Computed properties of AgCu2TiSe4 (I-42m)

AgCu2TiSe4 was derived from AgCu2SnSe4 (I-42m) by replacing Sn by Ti.

Structure relaxed by r2SCAN in the program VASP. Relaxed separately: PBEsol (VASP) and the machine-learned potential SevenNet-l3i5.

Computing times, on virtual CPUs of a shared AMD EPYC server
Method | k-points | One run
r2SCAN (VASP) | 9×9×9 | not given
PBEsol (VASP) | 9×9×9 | not given
SevenNet-l3i5 | n/a | under 1 s on 1 CPU
PBEsol+DMFT (w2dynamics) | 6×6×6 | 11 min on 8 CPUs
One run is the wall time to compute the 8-atom cell from scratch, at fixed geometry with those k-points, plus any analysis of its bands, orbitals and charges, which differs between methods. DMFT's k-points and times are for primitive cells, which can have fewer atoms, and one run covers its bands and all the iterations of its loop.

The density of states is a broadened average over interpolated bands, and can be 20% or more from the value at the Fermi level itself.

data_AgCu2TiSe4
_symmetry_space_group_name_H-M 'I-42m'
_symmetry_Int_Tables_number 121
_cell_length_a 5.678
_cell_length_b 5.678
_cell_length_c 11.347
_cell_angle_alpha 90
_cell_angle_beta 90
_cell_angle_gamma 90
loop_
_atom_site_label
_atom_site_fract_x
_atom_site_fract_y
_atom_site_fract_z
Cu1 0 0.5 0.25
Se1 0.2665 0.2665 0.1334
Ag1 0 0 0
Ti1 0 0 0.5

Property | r2SCAN | PBEsol | SevenNet-l3i5
Formation energy (eV/atom) | −0.533 | −0.387 | −0.454
Volume per atom (Å³) | 22.86 | 22.16 | 23.72
Bulk modulus (GPa) | n/a | n/a | 55
Density of states at E_F (states/eV per atom) | 0.80 | 0.75 | n/a

It has no band gap in r2SCAN, and the states at the Fermi level are mainly Cu d and Se p. Dynamical mean-field theory (PBEsol+DMFT in w2dynamics; U = 3.7 eV and J = 0.57 eV on Ti d; a static U of 3 eV on Se p) describes the paramagnet at 600 K. Such results depend on U and J, and some true Mott insulators stay metals. The paramagnet is a Fermi liquid. It has a mass enhancement of 1.0 and no large unscreened d moment.

At 0 K, SevenNet-l3i5 finds no imaginary vibration in a supercell of 64 atoms.